Relaxed structures: In2GaAlSe6

A uniaxial stress strained In2GaAlSe6 along [0001]. Positive strain is tensile. The atoms and the rest of the lattice relaxed, so that the only stress is the imposed one.

In2GaAlSe6 (R3), +0.75% uniaxial strain along [0001], relaxed in PBEsol (VASP):
{"group": "R3", "cell": {"a": 6.641, "c": 18.187}, "sites": [["Al", "3a", 0, 0, 0.1551], ["Ga", "3a", 0, 0, 0.8461], ["In", "3a", 0, 0, 0.3616], ["In", "3a", 0, 0, 0.6398], ["Se", "9b", 0.0198, 0.3782, 0.4195], ["Se", "9b", 0.0469, 0.6866, 0.913]]}

In2GaAlSe6 (R3), +1.5% uniaxial strain along [0001], relaxed in PBEsol (VASP):
{"group": "R3", "cell": {"a": 6.629, "c": 18.323}, "sites": [["Al", "3a", 0, 0, 0.8447], ["Ga", "3a", 0, 0, 0.1542], ["In", "3a", 0, 0, 0.3598], ["In", "3a", 0, 0, 0.6388], ["Se", "9b", 0.0201, 0.7136, 0.7538], ["Se", "9b", 0.0448, 0.3529, 0.9137]]}

In2GaAlSe6 (R3), +2.25% uniaxial strain along [0001], relaxed in PBEsol (VASP):
{"group": "R3", "cell": {"a": 6.617, "c": 18.458}, "sites": [["Al", "3a", 0, 0, 0.8444], ["Ga", "3a", 0, 0, 0.1545], ["In", "3a", 0, 0, 0.3595], ["In", "3a", 0, 0, 0.6391], ["Se", "9b", 0.0202, 0.7136, 0.7538], ["Se", "9b", 0.0448, 0.3528, 0.9137]]}

In2GaAlSe6 (R3), +2.25% uniaxial strain along [0001], other dimensions held, relaxed in PBEsol (VASP):
{"group": "R3", "cell": {"a": 6.654, "c": 18.458}, "sites": [["Al", "3a", 0, 0, 0.1554], ["Ga", "3a", 0, 0, 0.8457], ["In", "3a", 0, 0, 0.361], ["In", "3a", 0, 0, 0.6404], ["Se", "9b", 0.0199, 0.3782, 0.4197], ["Se", "9b", 0.047, 0.6865, 0.9128]]}
